Relaxed structures: ZnCdSn2O6

In ZnCdSn2O6, every Cd atom was replaced by Mg, Cu or Pb. Each began in the structure of ZnCdSn2O6, and the atoms and the lattice relaxed within its symmetry.

MgZnSn2O6 (Cm), relaxed in PBE (VASP):
{"group": "Cm", "cell": {"a": 11.325, "b": 3.252, "c": 7.509, "beta": 109.0}, "sites": [["Mg", "2a", 0.1424, 0.5, 0.3944], ["O", "2a", 0.03, 0.5, 0.7793], ["O", "2a", 0.1674, 0, 0.5565], ["O", "2a", 0.2099, 0, 0.1213], ["O", "2a", 0.2869, 0.5, 0.8823], ["O", "2a", 0.3311, 0.5, 0.44], ["O", "2a", 0.4694, 0, 0.2239], ["Sn", "2a", 0.1519, 0, 0.8224], ["Sn", "2a", 0.349, 0.5, 0.1767], ["Zn", "2a", 0.3619, 0, 0.603]]}

MgZnSn2O6 (Cm), held on the lattice of ZnCdSn2O6, relaxed in PBE (VASP):
{"group": "Cm", "cell": {"a": 11.673, "b": 3.276, "c": 7.834, "beta": 108.97}, "sites": [["Mg", "2a", 0.1377, 0.5, 0.4138], ["O", "2a", 0.0345, 0.5, 0.7586], ["O", "2a", 0.1763, 0, 0.5671], ["O", "2a", 0.2109, 0, 0.111], ["O", "2a", 0.287, 0.5, 0.8911], ["O", "2a", 0.3205, 0.5, 0.4303], ["O", "2a", 0.465, 0, 0.2428], ["Sn", "2a", 0.1582, 0, 0.8219], ["Sn", "2a", 0.3426, 0.5, 0.1772], ["Zn", "2a", 0.3672, 0, 0.5863]]}
